Relaxed structures: WZr3S2Se6

One point defect at a time was put into WZr3S2Se6: Se vacancy (site 3 of 6); Se vacancy (site 6 of 6). The perfect cell has 36 atoms. Its lattice was held, and the atoms relaxed.

A neutral Se vacancy (site 3 of 6) in WZr3S2Se6 (P3m1), 36-atom cell, relaxed in rVV10:
{"group": "P31m", "cell": {"a": 6.23, "c": 25.713}, "sites": [["S", "1a", 0, 0, 0.3157], ["S", "2b", "1/3", "2/3", 0.3157], ["S", "3c", 0, 0.6686, 0.6865], ["Se", "1a", 0, 0, 0.4356], ["Se", "1a", 0, 0, 0.8266], ["Se", "2b", "1/3", "2/3", 0.4356], ["Se", "2b", "1/3", "2/3", 0.7993], ["Se", "2b", "1/3", "2/3", 0.9422], ["Se", "3c", 0, 0.6579, 0.1961], ["Se", "3c", 0, 0.6657, 0.5577], ["Se", "3c", 0, 0.6754, 0.061], ["W", "3c", 0, 0.6668, 0.3718], ["Zr", "1a", 0, 0, 0.1354], ["Zr", "1a", 0, 0, 0.6269], ["Zr", "2b", "1/3", "2/3", 0.1254], ["Zr", "2b", "1/3", "2/3", 0.6271], ["Zr", "3c", 0, 0.6221, 0.87]]}

A neutral Se vacancy (site 6 of 6) in WZr3S2Se6 (P3m1), 36-atom cell, relaxed in rVV10:
{"group": "P31m", "cell": {"a": 6.23, "c": 25.713}, "sites": [["S", "1a", 0, 0, 0.3756], ["S", "2b", "1/3", "2/3", 0.311], ["S", "3c", 0, 0.6613, 0.6832], ["Se", "1a", 0, 0, 0.8028], ["Se", "1a", 0, 0, 0.9382], ["Se", "2b", "1/3", "2/3", 0.4383], ["Se", "2b", "1/3", "2/3", 0.8028], ["Se", "2b", "1/3", "2/3", 0.9381], ["Se", "3c", 0, 0.6576, 0.0613], ["Se", "3c", 0, 0.6729, 0.5545], ["Se", "3c", 0, 0.6758, 0.1966], ["W", "3c", 0, 0.6086, 0.3703], ["Zr", "1a", 0, 0, 0.1216], ["Zr", "1a", 0, 0, 0.6282], ["Zr", "2b", "1/3", "2/3", 0.1321], ["Zr", "2b", "1/3", "2/3", 0.622], ["Zr", "3c", 0, 0.6667, 0.8705]]}
